Relaxed structures: MgHg2Te3

In MgHg2Te3, every Hg atom was replaced by Zn or Cd. Each began in the structure of MgHg2Te3, and the atoms and the lattice relaxed within its symmetry.

MgHg2Te3 (Cmc21), relaxed in optB86b-vdW (VASP):
{"group": "Cmc2_1", "cell": {"a": 13.827, "b": 7.992, "c": 7.613}, "sites": [["Hg", "8b", 0.1668, 0.3305, 0.4997], ["Mg", "4a", 0, 0.1656, 0.0009], ["Te", "4a", 0, 0.16, 0.3678], ["Te", "8b", 0.1637, 0.3327, 0.8749]]}

MgHg2Te3 (Cmc21), relaxed in r2SCAN+D4 (our DFT code):
{"group": "Cmc2_1", "cell": {"a": 13.764, "b": 7.952, "c": 7.561}, "sites": [["Hg", "8b", 0.1669, 0.3311, 0.4995], ["Mg", "4a", 0, 0.1655, 0.0006], ["Te", "4a", 0, 0.1611, 0.3687], ["Te", "8b", 0.1641, 0.3326, 0.8749]]}

MgHg2Te3 (Cmc21), relaxed in TM (VASP):
{"group": "Cmc2_1", "cell": {"a": 13.722, "b": 7.932, "c": 7.537}, "sites": [["Hg", "8b", 0.1668, 0.3303, 0.4998], ["Mg", "4a", 0, 0.166, 0], ["Te", "4a", 0, 0.1607, 0.3683], ["Te", "8b", 0.1642, 0.3334, 0.875]]}

MgHg2Te3 (Cmc21), relaxed in CAM-B3LYP (our DFT code):
{"group": "Cmc2_1", "cell": {"a": 13.834, "b": 7.987, "c": 7.587}, "sites": [["Hg", "8b", 0.1665, 0.3321, 0.5008], ["Mg", "4a", 0, 0.1652, 0.9998], ["Te", "4a", 0, 0.1614, 0.6311], ["Te", "8b", 0.1641, 0.3315, 0.1248]]}

MgHg2Te3 (Cmc21), relaxed in WC (SIESTA):
{"group": "Cmc2_1", "cell": {"a": 13.824, "b": 7.985, "c": 7.526}, "sites": [["Hg", "8b", 0.1667, 0.3329, 0.4978], ["Mg", "4a", 0, 0.1659, 0.0002], ["Te", "4a", 0, 0.1645, 0.373], ["Te", "8b", 0.1656, 0.3327, 0.8746]]}

MgZn2Te3 (Cmc21), relaxed in HSE06 (our DFT code):
{"group": "Cmc2_1", "cell": {"a": 13.261, "b": 7.654, "c": 7.232}, "sites": [["Mg", "4a", 0, 0.1694, 0.0017], ["Te", "4a", 0, 0.1795, 0.6155], ["Te", "8b", 0.1728, 0.339, 0.1315], ["Zn", "8b", 0.1687, 0.3357, 0.5009]]}

MgZn2Te3 (Cmc21), relaxed in r2SCAN+D4 (our DFT code):
{"group": "Cmc2_1", "cell": {"a": 13.159, "b": 7.594, "c": 7.187}, "sites": [["Mg", "4a", 0, 0.1695, 0.0015], ["Te", "4a", 0, 0.1809, 0.6147], ["Te", "8b", 0.1734, 0.3394, 0.1322], ["Zn", "8b", 0.169, 0.336, 0.5007]]}

MgZn2Te3 (Cmc21), relaxed in CAM-B3LYP (our DFT code):
{"group": "Cmc2_1", "cell": {"a": 13.254, "b": 7.651, "c": 7.243}, "sites": [["Mg", "4a", 0, 0.1694, 0.001], ["Te", "4a", 0, 0.1785, 0.6164], ["Te", "8b", 0.1724, 0.3386, 0.1314], ["Zn", "8b", 0.1686, 0.3355, 0.501]]}

MgCd2Te3 (Cmc21), relaxed in optB86b-vdW (VASP):
{"group": "Cmc2_1", "cell": {"a": 13.804, "b": 7.969, "c": 7.567}, "sites": [["Cd", "8b", 0.1662, 0.3325, 0.5005], ["Mg", "4a", 0, 0.1654, 0.0004], ["Te", "4a", 0, 0.1623, 0.631], ["Te", "8b", 0.1645, 0.3314, 0.1248]]}

MgCd2Te3 (Cmc21), relaxed in r2SCAN+D4 (our DFT code):
{"group": "Cmc2_1", "cell": {"a": 13.769, "b": 7.949, "c": 7.53}, "sites": [["Cd", "8b", 0.1662, 0.3325, 0.5009], ["Mg", "4a", 0, 0.1656, 0.0007], ["Te", "4a", 0, 0.1623, 0.6306], ["Te", "8b", 0.1646, 0.3315, 0.1245]]}

MgCd2Te3 (Cmc21), relaxed in TM (VASP):
{"group": "Cmc2_1", "cell": {"a": 13.72, "b": 7.922, "c": 7.501}, "sites": [["Cd", "8b", 0.1661, 0.3323, 0.4992], ["Mg", "4a", 0, 0.1658, 0.9992], ["Te", "4a", 0, 0.1623, 0.3694], ["Te", "8b", 0.1647, 0.3318, 0.8755]]}

MgCd2Te3 (Cmc21), relaxed in CAM-B3LYP (our DFT code):
{"group": "Cmc2_1", "cell": {"a": 13.835, "b": 7.987, "c": 7.566}, "sites": [["Cd", "8b", 0.1661, 0.3325, 0.5009], ["Mg", "4a", 0, 0.1655, 0.0007], ["Te", "4a", 0, 0.1619, 0.6307], ["Te", "8b", 0.1644, 0.3312, 0.1244]]}

MgCd2Te3 (Cmc21), relaxed in WC (SIESTA):
{"group": "Cmc2_1", "cell": {"a": 13.777, "b": 7.953, "c": 7.507}, "sites": [["Cd", "8b", 0.1666, 0.3329, 0.5014], ["Mg", "4a", 0, 0.1664, 0.001], ["Te", "4a", 0, 0.1648, 0.6277], ["Te", "8b", 0.1658, 0.3327, 0.1253]]}

MgCd2Te3 (Cmc21), held on the lattice of MgHg2Te3, relaxed in HSE06 (our DFT code):
{"group": "Cmc2_1", "cell": {"a": 13.824, "b": 7.982, "c": 7.573}, "sites": [["Cd", "8b", 0.1661, 0.3326, 0.4993], ["Mg", "4a", 0, 0.1656, 0.9993], ["Te", "4a", 0, 0.1624, 0.3695], ["Te", "8b", 0.1647, 0.3315, 0.8753]]}

MgCd2Te3 (Cmc21), held on the lattice of MgHg2Te3, relaxed in PBEsol (our DFT code):
{"group": "Cmc2_1", "cell": {"a": 13.722, "b": 7.926, "c": 7.528}, "sites": [["Cd", "8b", 0.1665, 0.3328, 0.4994], ["Mg", "4a", 0, 0.1661, 0.9996], ["Te", "4a", 0, 0.1644, 0.3713], ["Te", "8b", 0.1656, 0.3326, 0.8741]]}

MgCd2Te3 (Cmc21), held on the lattice of MgHg2Te3, relaxed in r2SCAN (our DFT code):
{"group": "Cmc2_1", "cell": {"a": 13.827, "b": 7.988, "c": 7.589}, "sites": [["Cd", "8b", 0.1662, 0.3325, 0.4994], ["Mg", "4a", 0, 0.1656, 0.9996], ["Te", "4a", 0, 0.1624, 0.3694], ["Te", "8b", 0.1647, 0.3317, 0.875]]}

MgCd2Te3 (Cmc21), held on the lattice of MgHg2Te3, relaxed in r2SCAN+D4 (our DFT code):
{"group": "Cmc2_1", "cell": {"a": 13.764, "b": 7.952, "c": 7.561}, "sites": [["Cd", "8b", 0.1662, 0.3325, 0.4995], ["Mg", "4a", 0, 0.1656, 0.9997], ["Te", "4a", 0, 0.1622, 0.3691], ["Te", "8b", 0.1646, 0.3317, 0.875]]}

MgCd2Te3 (Cmc21), held on the lattice of MgHg2Te3, relaxed in TM (VASP):
{"group": "Cmc2_1", "cell": {"a": 13.721, "b": 7.933, "c": 7.537}, "sites": [["Cd", "8b", 0.1661, 0.3324, 0.4996], ["Mg", "4a", 0, 0.1659, 0.9996], ["Te", "4a", 0, 0.1621, 0.3691], ["Te", "8b", 0.1647, 0.332, 0.875]]}

MgCd2Te3 (Cmc21), held on the lattice of MgHg2Te3, relaxed in CAM-B3LYP (our DFT code):
{"group": "Cmc2_1", "cell": {"a": 13.834, "b": 7.987, "c": 7.586}, "sites": [["Cd", "8b", 0.1661, 0.3325, 0.5007], ["Mg", "4a", 0, 0.1655, 0.0005], ["Te", "4a", 0, 0.1619, 0.6309], ["Te", "8b", 0.1644, 0.3312, 0.1246]]}
